Computed properties of Sr4Al3GaGe4 (P-6m2)

Sr4Al3GaGe4 was derived from BaAlGe (P-6m2) by replacing Ba by Sr, then replacing 25% of the Al by Ga in an ordered pattern.

How was it computed?
We optimised the atoms and lattice with plane-wave r2SCAN in our DFT code, keeping the symmetry. For comparison we relaxed it with PBEsol (our DFT code) and the machine-learned potential SevenNet-l3i5.

Computing times, on virtual CPUs of a shared Intel Xeon (Granite Rapids) server
Method | k-points | One run
r2SCAN (our DFT code) | 7×4×4 | 71 s on 1 CPU
r2SCAN (VASP) | 7×4×4 | not given
PBEsol (our DFT code) | 7×4×4 | 29 s on 1 CPU
SevenNet-l3i5 | n/a | under 1 s on 1 CPU
One run is the wall time to compute the 12-atom cell from scratch, at fixed geometry with those k-points, plus any analysis of its bands, orbitals and charges, which differs between methods.

The density of states is a broadened average over interpolated bands, and can be 20% or more from the value at the Fermi level itself.

Where are the atoms?
The crystal is hexagonal (P-6m2). Its primitive cell in extended XYZ format, in Å:
12
Lattice="0 0 4.7622 8.5838 0 0 4.2919 7.4338 0" pbc="T T T"
Ga 2.146 1.239 2.381
Al 4.287 4.959 2.381
Al 6.438 1.234 2.381
Al 8.588 4.959 2.381
Ge 8.582 2.479 2.381
Ge 10.73 6.195 2.381
Ge 4.294 2.479 2.381
Ge 6.438 6.193 2.381
Sr 0.029 0.017 0
Sr 2.146 3.683 0
Sr 4.263 0.017 0
Sr 6.438 3.717 0

What is known of its stability?
At 0 K, PBEsol finds it unstable, with imaginary vibration at the zone centre (down to 41i cm⁻¹).

What does the calculation predict?
Property | r2SCAN | PBEsol | SevenNet-l3i5
Formation energy (eV/atom) | −0.576 | −0.514 | −0.491
Volume per atom (Å³) | 25.32 | 24.60 | 25.73
Bulk modulus (GPa) | n/a | n/a | 43
Density of states within 0.4 eV of E_F (states/eV per atom) | 0.38 | 0.41 | n/a

It has no band gap in r2SCAN.